Relaxed structures: CsNiCl3

One point defect at a time was put into CsNiCl3: Cl vacancy; Cs vacancy; Cs interstitial. The perfect cell has 30 atoms. Its lattice was held, and the atoms relaxed.

CsNiCl3 (P63/mmc), spin-polarized, relaxed in PBEsol (VASP):
{"group": "P6_3/mmc", "cell": {"a": 7.094, "c": 5.841}, "sites": [["Cl", "6h", 0.152, 0.3039, 0.75], ["Cs", "2c", "1/3", "2/3", 0.25], ["Ni", "2a", 0, 0, 0]]}

A neutral Cl vacancy in CsNiCl3 (P63/mmc), 30-atom cell, spin-polarized, relaxed in PBEsol (VASP):
{"group": "C2", "cell": {"a": 13.666, "b": 12.287, "c": 9.189, "beta": 98.2}, "sites": [["Cl", "2a", 0, 0.0668, 0], ["Cl", "4c", 0.0752, 0.4908, 0.6515], ["Cl", "4c", 0.0758, 0.8394, 0.1506], ["Cl", "4c", 0.0862, 0.3393, 0.1918], ["Cl", "4c", 0.0907, 0.9915, 0.6789], ["Cl", "4c", 0.1679, 0.7639, 0.829], ["Cl", "4c", 0.1723, 0.5771, 0.3283], ["Cl", "4c", 0.2342, 0.3399, 0.4892], ["Cl", "4c", 0.2436, 0.9894, 0.9836], ["Cs", "2a", 0, 0.5816, 0], ["Cs", "2b", 0, 0.7483, 0.5], ["Cs", "4c", 0.1677, 0.2482, 0.8408], ["Cs", "4c", 0.1722, 0.0789, 0.3305], ["Ni", "4c", 0.0828, 0.4294, 0.4177], ["Ni", "4c", 0.0838, 0.915, 0.9149], ["Ni", "4c", 0.2473, 0.4164, 0.2545]]}

A neutral Cs vacancy in CsNiCl3 (P63/mmc), 30-atom cell, spin-polarized, relaxed in PBEsol (VASP):
{"group": "R32", "cell": {"a": 12.287, "c": 17.522}, "sites": [["Cl", "9d", 0, 0.487, 0], ["Cl", "9e", 0, 0.1806, 0.5], ["Cl", "18f", 0.002, 0.1861, 0.1672], ["Cl", "18f", 0.0021, 0.4827, 0.3334], ["Cs", "6c", 0, 0, 0.3319], ["Cs", "9e", 0, 0.6623, 0.5], ["Ni", "18f", 0.0006, 0.3346, 0.0832]]}

A neutral Cs interstitial in CsNiCl3 (P63/mmc), 30-atom cell, spin-polarized, relaxed in PBEsol (VASP):
31
Lattice="7.0936 0 5.8405 -3.5468 6.1433 5.8405 -3.5468 -6.1433 5.8405" pbc="T T T"
Ni 0.133 -0.058 2.897
Cl 0.04 -1.891 4.311
Cl 1.723 0.836 4.366
Cl -1.472 1.029 4.361
Ni 0.036 -0.027 5.832
Cs -0.083 -3.921 6.978
Cl -1.723 -0.991 7.085
Cl 1.674 -0.927 7.202
Cs -3.57 2.056 7.197
Cl -1.885 5.097 7.178
Cl -3.374 -4.349 7.314
Cl 5.558 -1.013 7.336
Cl -0.113 1.703 7.486
Cs 3.752 1.67 7.546
Ni 0.016 -0.157 8.822
Cs -4.153 -1.828 9.118
Cl 0.324 -2.165 9.776
Cs 3.624 -1.998 10.11
Cl -5.51 0.949 10.081
Cl -1.735 0.704 10.171
Cl 1.857 1.029 10.194
Cl 3.372 4.314 10.195
Cs -0.089 3.99 10.421
Cl 1.983 -4.969 10.553
Ni 0.069 0.529 11.439
Cs -2.076 -2.36 11.665
Ni -7.042 -0.019 11.677
Cl 0.833 -1 12.894
Cl -0.159 1.985 13.173
Cl -2.338 -0.434 13.914
Ni -0.312 0.167 14.672
